Ag3AuIn5Sn3 (Cm)

Ag3AuIn5Sn3 was built from Au4In5Sn3 (I-42m; itself made from AuIn2 by substitution) by replacing 75% of the Au by Cu in an ordered pattern, then replacing Cu by Ag.

Structure relaxed by r2SCAN in our DFT code. Relaxed separately: PBEsol (our DFT code) and the machine-learned potential SevenNet-0.

Computing times, on virtual CPUs of a shared AMD EPYC server
Method | k-points | One run
r2SCAN (our DFT code) | 7×7×7 | 2.6 min on 4 CPUs
r2SCAN (VASP) | 7×7×7 | not given
PBEsol (our DFT code) | 7×7×7 | 3.2 min on 2 CPUs
r2SCAN (our DFT code, second run) | 7×7×7 | 3.9 min on 2 CPUs
HSE03 (our DFT code) | 7×7×7 | 3.1 min on 16 CPUs
HSE06 (our DFT code) | 7×7×7 | 2.4 min on 16 CPUs
SevenNet-0 | n/a | under 1 s on 1 CPU
One run is the wall time to compute the 12-atom cell from scratch, at fixed geometry with those k-points, plus any analysis of its bands, orbitals and charges, which differs between methods.

The density of states is a broadened average over interpolated bands, and can be 20% or more from the value at the Fermi level itself.

Property | Method and value
Formation energy (eV/atom) | r2SCAN gives −0.058, PBEsol gives −0.081, SevenNet-0 gives −0.092
Volume per atom (Å³) | r2SCAN gives 24.42, PBEsol gives 23.90, SevenNet-0 gives 25.68
Bulk modulus (GPa) | SevenNet-0 gives 47
Density of states within 0.4 eV of E_F (states/eV per atom) | r2SCAN gives 0.35, PBEsol gives 0.36

It has no band gap in r2SCAN. It has none in HSE03 or HSE06 either.

At 0 K, SevenNet-0 finds no imaginary vibration at the zone centre.

The crystal is monoclinic (Cm). Its primitive cell in extended XYZ format, in Å:
12
Lattice="-3.3162 3.3162 6.6669 3.3171 -3.3171 6.6678 3.313 3.3139 -6.6674" pbc="T T T"
In 3.318 -0.003 0.004
In 0 3.312 0.003
In -0.004 0.004 10.024
In 3.315 -3.315 6.666
In 0.003 -0.003 3.303
Sn 0.001 3.315 3.332
Sn 3.315 -0.004 3.332
Sn -0.001 0.001 6.673
Ag 1.654 1.65 5.007
Ag 1.663 1.66 -1.661
Ag 1.654 -1.654 8.333
Au -1.657 1.657 8.322